Mg3In3Si2 (Pm)

The starting structure is that of Mg3Ge (P6_3/m), with Ge replaced by Si and half of the Mg replaced by In in one ordered arrangement.

How was it computed?
The geometry is from PBE (VASP, 450 eV cutoff) under symmetry constraints. Values from the machine-learned potential PET-MAD-S 1.6 follow a separate relaxation.

Computing times, on virtual CPUs of a shared server
Method | k-points | One run
PBE (VASP) | 7×9×6 | 5 min on 1 CPU
PET-MAD-S 1.6 | n/a | under 1 s on 1 CPU
One run is the wall time to compute the 8-atom cell from scratch, at fixed geometry with those k-points, plus any analysis of its bands, orbitals and charges, which differs between methods.

The density of states is a broadened average over interpolated bands, and can be 20% or more from the value at the Fermi level itself.

Where are the atoms?
Monoclinic, Pm (No. 6), with a = 6.757 Å, b = 4.252 Å, c = 6.760 Å, β = 108.4°
Mg 1b (0.421, 1/2, 0.325), 1a (0.279, 0, 0.951), 1a (0.579, 0, 0.686)
Si 1b (0.316, 1/2, 0.692), 1a (0.684, 0, 0.318)
In 1b (0.725, 1/2, 0.044), 1b (0.901, 1/2, 0.656), 1a (0.094, 0, 0.327)

What does the calculation predict?
Formation energy (eV/atom): PBE gives 0.080, PET-MAD-S 1.6 gives 0.087
Volume per atom (Å³): PBE gives 23.04, PET-MAD-S 1.6 gives 22.33
Bulk modulus (GPa): PET-MAD-S 1.6 gives 35
Density of states at E_F (states/eV per atom): PBE gives 0.37

It has no band gap in PBE.

What is known of its stability?
At 0 K, PET-MAD-S 1.6 finds no imaginary vibration in a supercell of 32 atoms. In PBE it is unstable against its elements.